Relaxed structures: Zr4RuPt3Si4

A uniaxial stress strained Zr4RuPt3Si4 along [010]. Positive strain is tensile. Indices refer to the conventional cell of the ordered crystal (Pm). The atoms and the rest of the lattice relaxed, so that the only stress is the imposed one.

Zr4RuPt3Si4 (Pm), +1% uniaxial strain along [010], relaxed in PBE (VASP):
{"group": "Pm", "cell": {"a": 6.618, "b": 3.973, "c": 7.536, "beta": 90.31}, "sites": [["Pt", "1a", 0.1521, 0, 0.4351], ["Pt", "1a", 0.6495, 0, 0.0662], ["Pt", "1b", 0.3512, 0.5, 0.9368], ["Ru", "1b", 0.8572, 0.5, 0.5612], ["Si", "1a", 0.2664, 0, 0.12], ["Si", "1a", 0.772, 0, 0.3904], ["Si", "1b", 0.2267, 0.5, 0.6197], ["Si", "1b", 0.7309, 0.5, 0.871], ["Zr", "1a", 0.0169, 0, 0.8171], ["Zr", "1a", 0.5227, 0, 0.6791], ["Zr", "1b", 0.4806, 0.5, 0.3227], ["Zr", "1b", 0.9739, 0.5, 0.1806]]}

Zr4RuPt3Si4 (Pm), +2% uniaxial strain along [010], relaxed in PBE (VASP):
{"group": "Pm", "cell": {"a": 6.596, "b": 4.012, "c": 7.516, "beta": 90.34}, "sites": [["Pt", "1a", 0.1523, 0, 0.4353], ["Pt", "1a", 0.6496, 0, 0.0665], ["Pt", "1b", 0.3513, 0.5, 0.937], ["Ru", "1b", 0.8571, 0.5, 0.5603], ["Si", "1a", 0.2665, 0, 0.1195], ["Si", "1a", 0.7722, 0, 0.391], ["Si", "1b", 0.2266, 0.5, 0.6194], ["Si", "1b", 0.7308, 0.5, 0.871], ["Zr", "1a", 0.0161, 0, 0.8163], ["Zr", "1a", 0.5221, 0, 0.6802], ["Zr", "1b", 0.4811, 0.5, 0.3223], ["Zr", "1b", 0.9744, 0.5, 0.1813]]}

Zr4RuPt3Si4 (Pm), +3% uniaxial strain along [010], relaxed in PBE (VASP) (doubtful):
{"group": "Pm", "cell": {"a": 6.576, "b": 4.051, "c": 7.496, "beta": 90.37}, "sites": [["Pt", "1a", 0.1526, 0, 0.4356], ["Pt", "1a", 0.6498, 0, 0.0668], ["Pt", "1b", 0.3512, 0.5, 0.937], ["Ru", "1b", 0.857, 0.5, 0.5595], ["Si", "1a", 0.2665, 0, 0.119], ["Si", "1a", 0.7723, 0, 0.3915], ["Si", "1b", 0.2265, 0.5, 0.619], ["Si", "1b", 0.7308, 0.5, 0.8709], ["Zr", "1a", 0.0152, 0, 0.8155], ["Zr", "1a", 0.5215, 0, 0.6813], ["Zr", "1b", 0.4816, 0.5, 0.322], ["Zr", "1b", 0.9749, 0.5, 0.1818]]}

Zr4RuPt3Si4 (Pm), +3% uniaxial strain along [010], other dimensions held, relaxed in PBE (VASP):
{"group": "Pm", "cell": {"a": 6.64, "b": 4.051, "c": 7.559, "beta": 90.27}, "sites": [["Pt", "1a", 0.1523, 0, 0.4352], ["Pt", "1a", 0.6499, 0, 0.067], ["Pt", "1b", 0.351, 0.5, 0.9367], ["Ru", "1b", 0.8574, 0.5, 0.5601], ["Si", "1a", 0.2669, 0, 0.1189], ["Si", "1a", 0.7726, 0, 0.392], ["Si", "1b", 0.2261, 0.5, 0.6187], ["Si", "1b", 0.7304, 0.5, 0.8711], ["Zr", "1a", 0.0153, 0, 0.8156], ["Zr", "1a", 0.5217, 0, 0.681], ["Zr", "1b", 0.4815, 0.5, 0.3218], ["Zr", "1b", 0.9747, 0.5, 0.1818]]}
